Relaxed structures: Zr4Sb2AsP

One point defect at a time was put into Zr4Sb2AsP: As vacancy; Zr vacancy (3-fold site); Sb vacancy. The perfect cell has 32 atoms. Its lattice was held, and the atoms relaxed.

Zr4Sb2AsP (P-3m1), relaxed in r2SCAN:
{"group": "P-3m1", "cell": {"a": 3.887, "c": 13.356}, "sites": [["As", "1a", 0, 0, 0], ["P", "1b", 0, 0, 0.5], ["Sb", "2d", "1/3", "2/3", 0.2532], ["Zr", "2d", "1/3", "2/3", 0.6009], ["Zr", "2d", "1/3", "2/3", 0.8903]]}

A neutral As vacancy in Zr4Sb2AsP (P-3m1), 32-atom cell, relaxed in r2SCAN:
{"group": "P-3m1", "cell": {"a": 7.775, "c": 13.356}, "sites": [["As", "3e", 0, 0.5, 0], ["P", "1b", 0, 0, 0.5], ["P", "3f", 0, 0.5, 0.5], ["Sb", "2d", "1/3", "2/3", 0.2477], ["Sb", "6i", 0.1653, 0.3305, 0.7475], ["Zr", "2d", "1/3", "2/3", 0.6011], ["Zr", "2d", "1/3", "2/3", 0.8902], ["Zr", "6i", 0.1652, 0.3305, 0.1094], ["Zr", "6i", 0.1666, 0.3332, 0.3987]]}

A neutral As vacancy in Zr4Sb2AsP (P-3m1), 32-atom cell, relaxed in PBEsol:
{"group": "P-3m1", "cell": {"a": 7.666, "c": 13.29}, "sites": [["As", "3e", 0, 0.5, 0], ["P", "1b", 0, 0, 0.5], ["P", "3f", 0, 0.5, 0.5], ["Sb", "2d", "1/3", "2/3", 0.2472], ["Sb", "6i", 0.1653, 0.3306, 0.7471], ["Zr", "2d", "1/3", "2/3", 0.6009], ["Zr", "2d", "1/3", "2/3", 0.8906], ["Zr", "6i", 0.1639, 0.3278, 0.1084], ["Zr", "6i", 0.1669, 0.3339, 0.3988]]}

A neutral Zr vacancy (3-fold site) in Zr4Sb2AsP (P-3m1), 32-atom cell, relaxed in r2SCAN:
{"group": "P3m1", "cell": {"a": 7.775, "c": 13.356}, "sites": [["As", "1b", "1/3", "2/3", 0.9984], ["As", "3d", 0.3358, 0.1679, 0.002], ["P", "1b", "1/3", "2/3", 0.4987], ["P", "3d", 0.3339, 0.1669, 0.4969], ["Sb", "1a", 0, 0, 0.7463], ["Sb", "1c", "2/3", "1/3", 0.2531], ["Sb", "3d", 0.0016, 0.5008, 0.7467], ["Sb", "3d", 0.1622, 0.3243, 0.2548], ["Zr", "1a", 0, 0, 0.1111], ["Zr", "1c", "2/3", "1/3", 0.6035], ["Zr", "1c", "2/3", "1/3", 0.8894], ["Zr", "3d", 0.0008, 0.5004, 0.3975], ["Zr", "3d", 0.0064, 0.5032, 0.1128], ["Zr", "3d", 0.1651, 0.3301, 0.5991], ["Zr", "3d", 0.1653, 0.3306, 0.89]]}

A neutral Zr vacancy (3-fold site) in Zr4Sb2AsP (P-3m1), 32-atom cell, relaxed in PBEsol:
{"group": "P3m1", "cell": {"a": 7.666, "c": 13.29}, "sites": [["As", "1b", "1/3", "2/3", 0.9989], ["As", "3d", 0.3366, 0.1683, 0.0023], ["P", "1b", "1/3", "2/3", 0.4987], ["P", "3d", 0.3283, 0.1641, 0.4949], ["Sb", "1a", 0, 0, 0.7463], ["Sb", "1c", "2/3", "1/3", 0.2535], ["Sb", "3d", 0.0007, 0.5004, 0.7463], ["Sb", "3d", 0.1607, 0.3213, 0.2564], ["Zr", "1a", 0, 0, 0.1098], ["Zr", "1c", "2/3", "1/3", 0.6013], ["Zr", "1c", "2/3", "1/3", 0.8897], ["Zr", "3d", 0, 0.5, 0.3981], ["Zr", "3d", 0.0064, 0.5032, 0.1129], ["Zr", "3d", 0.1652, 0.3304, 0.5994], ["Zr", "3d", 0.1654, 0.3309, 0.8905]]}

A neutral Sb vacancy in Zr4Sb2AsP (P-3m1), 32-atom cell, relaxed in r2SCAN:
{"group": "P3m1", "cell": {"a": 7.775, "c": 13.356}, "sites": [["As", "1b", "1/3", "2/3", 0.9998], ["As", "3d", 0.3332, 0.1666, 0.9981], ["P", "1b", "1/3", "2/3", 0.4993], ["P", "3d", 0.3333, 0.1667, 0.5023], ["Sb", "1c", "2/3", "1/3", 0.2534], ["Sb", "3d", 0.0015, 0.5008, 0.7467], ["Sb", "3d", 0.1656, 0.3312, 0.2533], ["Zr", "1a", 0, 0, 0.1073], ["Zr", "1a", 0, 0, 0.4032], ["Zr", "1c", "2/3", "1/3", 0.6017], ["Zr", "1c", "2/3", "1/3", 0.8889], ["Zr", "3d", 0.0009, 0.5005, 0.399], ["Zr", "3d", 0.1697, 0.3395, 0.8908], ["Zr", "3d", 0.1714, 0.3428, 0.5997], ["Zr", "3d", 0.5, 0.0001, 0.11]]}

A neutral Sb vacancy in Zr4Sb2AsP (P-3m1), 32-atom cell, relaxed in PBEsol:
{"group": "P3m1", "cell": {"a": 7.666, "c": 13.29}, "sites": [["As", "1b", "1/3", "2/3", 0.9989], ["As", "3d", 0.3333, 0.1666, 0.9984], ["P", "1b", "1/3", "2/3", 0.5001], ["P", "3d", 0.3333, 0.1666, 0.5019], ["Sb", "1c", "2/3", "1/3", 0.2535], ["Sb", "3d", 0.0018, 0.5009, 0.7465], ["Sb", "3d", 0.1658, 0.3316, 0.2536], ["Zr", "1a", 0, 0, 0.1074], ["Zr", "1a", 0, 0, 0.4027], ["Zr", "1c", "2/3", "1/3", 0.6015], ["Zr", "1c", "2/3", "1/3", 0.8893], ["Zr", "3d", 0.0003, 0.5001, 0.1096], ["Zr", "3d", 0.0005, 0.5003, 0.3993], ["Zr", "3d", 0.1688, 0.3375, 0.8905], ["Zr", "3d", 0.1701, 0.3402, 0.6001]]}
